Relaxed structures: GeSiC2

A uniaxial stress strained GeSiC2 along [001]. Positive strain is tensile. The atoms and the rest of the lattice relaxed, so that the only stress is the imposed one.

GeSiC2 (P-4m2), relaxed in vdW-DF-cx (VASP):
{"group": "P-4m2", "cell": {"a": 3.178, "c": 4.486}, "sites": [["C", "2g", 0, 0.5, 0.2663], ["Ge", "1b", 0.5, 0.5, 0], ["Si", "1d", 0, 0, 0.5]]}

GeSiC2 (P-4m2), -1% uniaxial strain along [001], relaxed in PBEsol (Quantum ESPRESSO):
{"group": "P-4m2", "cell": {"a": 3.164, "c": 4.408}, "sites": [["C", "2g", 0, 0.5, 0.2638], ["Ge", "1b", 0.5, 0.5, 0], ["Si", "1d", 0, 0, 0.5]]}

GeSiC2 (P-4m2), -1% uniaxial strain along [001], relaxed in vdW-DF-cx (VASP):
{"group": "P-4m2", "cell": {"a": 3.186, "c": 4.441}, "sites": [["C", "2g", 0, 0.5, 0.2666], ["Ge", "1b", 0.5, 0.5, 0], ["Si", "1d", 0, 0, 0.5]]}

GeSiC2 (P-4m2), -0.5% uniaxial strain along [001], relaxed in PBEsol (Quantum ESPRESSO):
{"group": "P-4m2", "cell": {"a": 3.159, "c": 4.43}, "sites": [["C", "2g", 0, 0.5, 0.2637], ["Ge", "1b", 0.5, 0.5, 0], ["Si", "1d", 0, 0, 0.5]]}

GeSiC2 (P-4m2), -0.5% uniaxial strain along [001], relaxed in vdW-DF-cx (VASP):
{"group": "P-4m2", "cell": {"a": 3.182, "c": 4.464}, "sites": [["C", "2g", 0, 0.5, 0.2664], ["Ge", "1b", 0.5, 0.5, 0], ["Si", "1d", 0, 0, 0.5]]}

GeSiC2 (P-4m2), +0.5% uniaxial strain along [001], relaxed in PBEsol (Quantum ESPRESSO):
{"group": "P-4m2", "cell": {"a": 3.151, "c": 4.475}, "sites": [["C", "2g", 0, 0.5, 0.2635], ["Ge", "1b", 0.5, 0.5, 0], ["Si", "1d", 0, 0, 0.5]]}

GeSiC2 (P-4m2), +0.5% uniaxial strain along [001], relaxed in vdW-DF-cx (VASP):
{"group": "P-4m2", "cell": {"a": 3.173, "c": 4.508}, "sites": [["C", "2g", 0, 0.5, 0.2662], ["Ge", "1b", 0.5, 0.5, 0], ["Si", "1d", 0, 0, 0.5]]}

GeSiC2 (P-4m2), +1% uniaxial strain along [001], relaxed in PBEsol (Quantum ESPRESSO):
{"group": "P-4m2", "cell": {"a": 3.147, "c": 4.497}, "sites": [["C", "2g", 0, 0.5, 0.2634], ["Ge", "1b", 0.5, 0.5, 0], ["Si", "1d", 0, 0, 0.5]]}

GeSiC2 (P-4m2), +1% uniaxial strain along [001], relaxed in vdW-DF-cx (VASP):
{"group": "P-4m2", "cell": {"a": 3.169, "c": 4.531}, "sites": [["C", "2g", 0, 0.5, 0.2661], ["Ge", "1b", 0.5, 0.5, 0], ["Si", "1d", 0, 0, 0.5]]}

GeSiC2 (P-4m2), +1% uniaxial strain along [001], other dimensions held, relaxed in PBEsol (Quantum ESPRESSO):
{"group": "P-4m2", "cell": {"a": 3.155, "c": 4.497}, "sites": [["C", "2g", 0, 0.5, 0.2634], ["Ge", "1b", 0.5, 0.5, 0], ["Si", "1d", 0, 0, 0.5]]}

GeSiC2 (P-4m2), +1% uniaxial strain along [001], other dimensions held, relaxed in vdW-DF-cx (VASP):
{"group": "P-4m2", "cell": {"a": 3.178, "c": 4.531}, "sites": [["C", "2g", 0, 0.5, 0.2661], ["Ge", "1b", 0.5, 0.5, 0], ["Si", "1d", 0, 0, 0.5]]}
